Relaxed structures: CuGaAsCl

Biaxial strain was applied to CuGaAsCl in the (100) plane. Positive strain is tensile. Indices refer to the conventional cell of the ordered crystal (I212121). The atoms and the rest of the lattice relaxed, so that the only stress is the imposed one.

CuGaAsCl (I212121), -0.8% biaxial strain in the (100) plane, relaxed in PBE (VASP):
{"group": "I2_12_12_1", "cell": {"a": 5.84, "b": 5.911, "c": 10.669}, "sites": [["As", "4a", 0.2185, 0, 0.25], ["Cl", "4b", 0.25, 0.4811, 0], ["Cu", "4c", 0, 0.25, 0.3707], ["Ga", "4c", 0, 0.25, 0.8405]]}

CuGaAsCl (I212121), -1.6% biaxial strain in the (100) plane, relaxed in PBE (VASP):
{"group": "I2_12_12_1", "cell": {"a": 5.863, "b": 5.887, "c": 10.582}, "sites": [["As", "4b", 0.25, 0.0308, 0.5], ["Cl", "4a", 0.232, 0.5, 0.75], ["Cu", "4c", 0, 0.25, 0.3787], ["Ga", "4c", 0, 0.25, 0.9094]]}

CuGaAsCl (I212121), -2.4% biaxial strain in the (100) plane, relaxed in PBE (VASP):
{"group": "I2_12_12_1", "cell": {"a": 5.815, "b": 5.933, "c": 10.496}, "sites": [["As", "4b", 0.25, 0.0302, 0.5], ["Cl", "4a", 0.2329, 0.5, 0.75], ["Cu", "4c", 0, 0.25, 0.3779], ["Ga", "4c", 0, 0.25, 0.9093]]}

CuGaAsCl (I212121), -2.4% biaxial strain in the (100) plane, other dimensions held, relaxed in PBE (VASP):
{"group": "I2_12_12_1", "cell": {"a": 5.797, "b": 5.815, "c": 10.496}, "sites": [["As", "4a", 0.2152, 0, 0.25], ["Cl", "4b", 0.25, 0.4832, 0], ["Cu", "4c", 0, 0.25, 0.3766], ["Ga", "4c", 0, 0.25, 0.8391]]}
